C5H8BrIN2OTe (P-1)

C5H8BrIN2OTe was derived from C5H8BrIN2OS (P-1) by replacing S by Te.

Structure relaxed by r2SCAN+D3(BJ) in our DFT code. Relaxed separately: the hybrid HSE06+D3(BJ) (our DFT code).

Computing times, on virtual CPUs of a shared Intel Xeon server
Method | k-points | One run
r2SCAN+D3(BJ) (our DFT code) | 3×3×3 | 3.5 min on 2 CPUs
r2SCAN (VASP) | 3×3×3 | not given
SCAN0 (VASP) | 2×2×2 | not given
HSE06+D3(BJ) (our DFT code) | 2×2×2 | 3.7 min on 2 CPUs
One run is the wall time to compute the 38-atom cell from scratch, at fixed geometry with those k-points, plus any analysis of its bands, orbitals and charges, which differs between methods. Semilocal runs correct the energies, forces and stresses of HSE06+D3(BJ) (our DFT code) for a coarse k-mesh, and a single run's time leaves them out.

Spin-orbit coupling is left out of the properties listed below, though the crystal holds I and Te. The formation energy's elemental references include the Br2 molecule, diamond-cubic C and the I2 molecule. HSE06+D3(BJ) (our DFT code): In tests on layered crystals, this functional made a layer's own lattice about 1% too small, and put the layers about 3% too close. The HSE06+D3(BJ) k-mesh is coarse, which can put its gap about 0.05 eV off.

The crystal is triclinic, P-1 (No. 2), with a = 8.036 Å, b = 8.715 Å, c = 9.343 Å, α = 63.8°, β = 68.3°, γ = 67.2°. Its sites are H 2i (0.626, 0.060, 0.207), 2i (0.029, 0.648, 0.425), 2i (0.293, 0.273, 0.890), 2i (0.477, 0.862, 0.149), 2i (0.529, 0.631, 0.262), 2i (0.520, 0.184, 0.428), 2i (0.610, 0.307, 0.476), 2i (0.658, 0.073, 0.576); C 2i (0.140, 0.109, 0.706), 2i (0.224, 0.365, 0.590), 2i (0.381, 0.218, 0.664), 2i (0.418, 0.252, 0.795), 2i (0.554, 0.194, 0.526); N 2i (0.301, 0.066, 0.737), 2i (0.090, 0.286, 0.620); O 2i (0.218, 0.521, 0.515); Te 2i (0.032, 0.048, 0.243); Br 2i (0.301, 0.284, 0.206); I 2i (0.842, 0.352, 0.036).

Property | Method and value
Band gap (eV) | r2SCAN+D3(BJ) gives 2.19, HSE06+D3(BJ) gives 2.87
Formation energy (eV/atom) | r2SCAN+D3(BJ) gives −0.291, HSE06+D3(BJ) gives −0.281
Volume per atom (Å³) | r2SCAN+D3(BJ) gives 13.82, HSE06+D3(BJ) gives 13.54
Bulk modulus (GPa) | r2SCAN+D3(BJ) gives 13, HSE06+D3(BJ) gives 14

In r2SCAN+D3(BJ) the gap is nearly direct; the valence edge is mainly Te p and I p; the conduction edge is mainly I p and Te p. SCAN0 typically makes a semiconductor's gap 0.7 eV too wide. The hybrid SCAN0 in the program VASP disagrees on the band gap, giving 3.64 eV.

At 0 K, rVV10 in our DFT code finds no imaginary vibration at the zone centre.